Crystal record: Hf5TaC2 (P3m1)

The starting structure is that of Ti3NbAl2C2 (P3m1), with Ti replaced by Hf and Nb replaced by Ta and Al replaced by Hf.

We optimised the atoms and lattice with plane-wave r2SCAN in our DFT code, keeping the symmetry. For comparison we relaxed it with PBEsol (our DFT code), the machine-learned potential PET-MAD-S 1.6 and rMS-RPBEl (VASP).

Computing times, on virtual CPUs of a shared AMD EPYC server
Method | k-points | One run
r2SCAN (our DFT code) | 15×15×3 | 2.3 min on 1 CPU
r2SCAN (VASP) | 15×15×3 | not given
PBEsol (our DFT code) | 15×15×3 | 84 s on 1 CPU
rMS-RPBEl (VASP) | 15×15×3 | not given
r2SCAN+SOC (our DFT code) | 15×15×3 | 2.8 min on 2 CPUs
HSE06 (our DFT code) | 14×14×3 | 55 s on 16 CPUs
PET-MAD-S 1.6 | n/a | under 1 s on 1 CPU
One run is the wall time to compute the 8-atom cell from scratch, at fixed geometry with those k-points, plus any analysis of its bands, orbitals and charges, which differs between methods.

The formation energy's elemental references include diamond-cubic C. rMS-RPBEl is a regularised meta-GGA “made simple”, meant for molecules on metals. The density of states is a broadened average over interpolated bands, and can be 20% or more from the value at the Fermi level itself. The k-mesh alone can make changes of about 3% in the density of states, so its trend here is hardly resolved.

data_Hf5TaC2
_symmetry_space_group_name_H-M 'P3m1'
_symmetry_Int_Tables_number 156
_cell_length_a 3.205
_cell_length_b 3.205
_cell_length_c 15.576
_cell_angle_alpha 90
_cell_angle_beta 90
_cell_angle_gamma 120
loop_
_atom_site_label
_atom_site_fract_x
_atom_site_fract_y
_atom_site_fract_z
C1 0.6667 0.3333 0.4939
C2 0.6667 0.3333 0.0016
Hf1 0.3333 0.6667 0.7475
Hf2 0 0 0.2566
Hf3 0 0 0.5802
Hf4 0 0 0.9184
Hf5 0.3333 0.6667 0.0852
Ta1 0.3333 0.6667 0.4166

Property | Method and value
Formation energy (eV/atom) | r2SCAN gives −0.518, PBEsol gives −0.463, PET-MAD-S 1.6 gives −0.541, rMS-RPBEl gives −0.454
Bulk modulus (GPa) | PBEsol gives 151, PET-MAD-S 1.6 gives 128
Density of states within 0.4 eV of E_F (states/eV per atom) | r2SCAN gives 0.70, PBEsol gives 0.77, rMS-RPBEl gives 0.75

At 0 K, PBEsol finds no imaginary vibration at the zone centre.